Relaxed structures: C5FeO5

In C5FeO5, every O atom was replaced by S or Se. Each began in the structure of C5FeO5, and the atoms and the lattice relaxed within its symmetry.

C5FeO5 (C2/c), relaxed in r2SCAN+rVV10 (our DFT code):
{"group": "C2/c", "cell": {"a": 11.452, "b": 6.612, "c": 9.019, "beta": 108.37}, "sites": [["C", "4e", 0, 0.1068, 0.75], ["C", "8f", 0.0854, 0.304, 0.4172], ["C", "8f", 0.1303, 0.1594, 0.18], ["Fe", "4e", 0, 0.1628, 0.25], ["O", "4e", 0, 0.28, 0.75], ["O", "8f", 0.1399, 0.3961, 0.5243], ["O", "8f", 0.2127, 0.1554, 0.1349]]}

C5FeO5 (C2/c), relaxed in LDA (CP2K):
{"group": "C2/c", "cell": {"a": 11.18, "b": 6.485, "c": 8.826, "beta": 108.27}, "sites": [["C", "4e", 0, 0.106, 0.25], ["C", "8f", 0.0861, 0.306, 0.9178], ["C", "8f", 0.1309, 0.1607, 0.679], ["Fe", "4e", 0, 0.1643, 0.75], ["O", "4e", 0, 0.2839, 0.25], ["O", "8f", 0.1422, 0.4001, 0.0282], ["O", "8f", 0.2159, 0.1565, 0.632]]}

C5FeS5 (C2/c), unstable to distortion according to a learned potential, relaxed in rVV10 (our DFT code):
{"group": "C2/c", "cell": {"a": 13.246, "b": 7.451, "c": 10.605, "beta": 111.08}, "sites": [["C", "4e", 0, 0.0817, 0.75], ["C", "8f", 0.0785, 0.2839, 0.3976], ["C", "8f", 0.1072, 0.1493, 0.1817], ["Fe", "4e", 0, 0.1596, 0.25], ["S", "4e", 0, 0.2903, 0.75], ["S", "8f", 0.1423, 0.391, 0.528], ["S", "8f", 0.1956, 0.1332, 0.1182]]}

C5FeS5 (C2/c), unstable to distortion according to a learned potential, relaxed in LDA (CP2K):
{"group": "C2/c", "cell": {"a": 12.622, "b": 7.218, "c": 10.451, "beta": 112.22}, "sites": [["C", "4e", 0, 0.081, 0.75], ["C", "8f", 0.0794, 0.2866, 0.3987], ["C", "8f", 0.1075, 0.1488, 0.1807], ["Fe", "4e", 0, 0.1617, 0.25], ["S", "4e", 0, 0.295, 0.75], ["S", "8f", 0.1439, 0.3952, 0.5334], ["S", "8f", 0.1966, 0.1295, 0.1132]]}

C5FeSe5 (C2/c), relaxed in rVV10 (our DFT code):
{"group": "C2/c", "cell": {"a": 13.483, "b": 7.666, "c": 11.283, "beta": 113.53}, "sites": [["C", "4e", 0, 0.0673, 0.75], ["C", "8f", 0.0776, 0.2881, 0.3926], ["C", "8f", 0.1018, 0.1488, 0.1835], ["Fe", "4e", 0, 0.1669, 0.25], ["Se", "4e", 0, 0.2897, 0.75], ["Se", "8f", 0.1442, 0.3975, 0.5342], ["Se", "8f", 0.1894, 0.1167, 0.1111]]}

C5FeSe5 (C2/c), relaxed in LDA (CP2K):
{"group": "C2/c", "cell": {"a": 12.895, "b": 7.423, "c": 11.185, "beta": 115.41}, "sites": [["C", "4e", 0, 0.0657, 0.75], ["C", "8f", 0.0786, 0.2924, 0.3935], ["C", "8f", 0.1001, 0.145, 0.1821], ["Fe", "4e", 0, 0.1701, 0.25], ["Se", "4e", 0, 0.2929, 0.75], ["Se", "8f", 0.1466, 0.4032, 0.5388], ["Se", "8f", 0.185, 0.1036, 0.1053]]}
